Relaxed structures: Ga5AlAs6

In Ga5AlAs6, one Ga atom in 15 (site 3 of 5) was replaced by Si, Fe or In. All runs used one cell of 36 atoms, in which the atoms and the lattice relaxed.

Si substituting for Ga (site 3 of 5) in Ga5AlAs6 (P3m1), 1 in 15, relaxed in PBEsol (GPAW):
{"group": "P31m", "cell": {"a": 6.959, "c": 19.771}, "sites": [["Al", "3c", 0, 0.3297, 0.4991], ["As", "1a", 0, 0, 0.1258], ["As", "1a", 0, 0, 0.4566], ["As", "1a", 0, 0, 0.7881], ["As", "2b", "1/3", "2/3", 0.1241], ["As", "2b", "1/3", "2/3", 0.4601], ["As", "2b", "1/3", "2/3", 0.7923], ["As", "3c", 0, 0.3238, 0.6253], ["As", "3c", 0, 0.3313, 0.9577], ["As", "3c", 0, 0.3348, 0.2916], ["Ga", "1a", 0, 0, 0.0012], ["Ga", "1a", 0, 0, 0.3311], ["Ga", "2b", "1/3", "2/3", 0.3339], ["Ga", "2b", "1/3", "2/3", 0.6685], ["Ga", "2b", "1/3", "2/3", 0.9991], ["Ga", "3c", 0, 0.334, 0.8329], ["Ga", "3c", 0, 0.3347, 0.1662], ["Si", "1a", 0, 0, 0.6668]]}

Fe substituting for Ga (site 3 of 5) in Ga5AlAs6 (P3m1), 1 in 15, spin-polarized, relaxed in PBEsol (GPAW):
{"group": "P31m", "cell": {"a": 6.925, "c": 19.837}, "sites": [["Al", "3c", 0, 0.6672, 0.5005], ["As", "1a", 0, 0, 0.1249], ["As", "1a", 0, 0, 0.4579], ["As", "1a", 0, 0, 0.787], ["As", "2b", "1/3", "2/3", 0.1245], ["As", "2b", "1/3", "2/3", 0.4589], ["As", "2b", "1/3", "2/3", 0.7907], ["As", "3c", 0, 0.6664, 0.2915], ["As", "3c", 0, 0.667, 0.9577], ["As", "3c", 0, 0.679, 0.625], ["Fe", "1a", 0, 0, 0.6673], ["Ga", "1a", 0, 0, 0.0004], ["Ga", "1a", 0, 0, 0.3338], ["Ga", "2b", "1/3", "2/3", 0.3341], ["Ga", "2b", "1/3", "2/3", 0.666], ["Ga", "2b", "1/3", "2/3", 0.9999], ["Ga", "3c", 0, 0.6663, 0.167], ["Ga", "3c", 0, 0.669, 0.8331]]}

In substituting for Ga (site 3 of 5) in Ga5AlAs6 (P3m1), 1 in 15, relaxed in PBEsol (GPAW):
{"group": "P31m", "cell": {"a": 6.97, "c": 19.902}, "sites": [["Al", "3c", 0, 0.3364, 0.5021], ["As", "1a", 0, 0, 0.2026], ["As", "1a", 0, 0, 0.5409], ["As", "1a", 0, 0, 0.8758], ["As", "2b", "1/3", "2/3", 0.2084], ["As", "2b", "1/3", "2/3", 0.5439], ["As", "2b", "1/3", "2/3", 0.8743], ["As", "3c", 0, 0.332, 0.7089], ["As", "3c", 0, 0.3351, 0.0407], ["As", "3c", 0, 0.3499, 0.3783], ["Ga", "1a", 0, 0, 0.0004], ["Ga", "1a", 0, 0, 0.6657], ["Ga", "2b", "1/3", "2/3", 0.333], ["Ga", "2b", "1/3", "2/3", 0.668], ["Ga", "2b", "1/3", "2/3", 0.9985], ["Ga", "3c", 0, 0.3321, 0.8332], ["Ga", "3c", 0, 0.3361, 0.165], ["In", "1a", 0, 0, 0.3336]]}
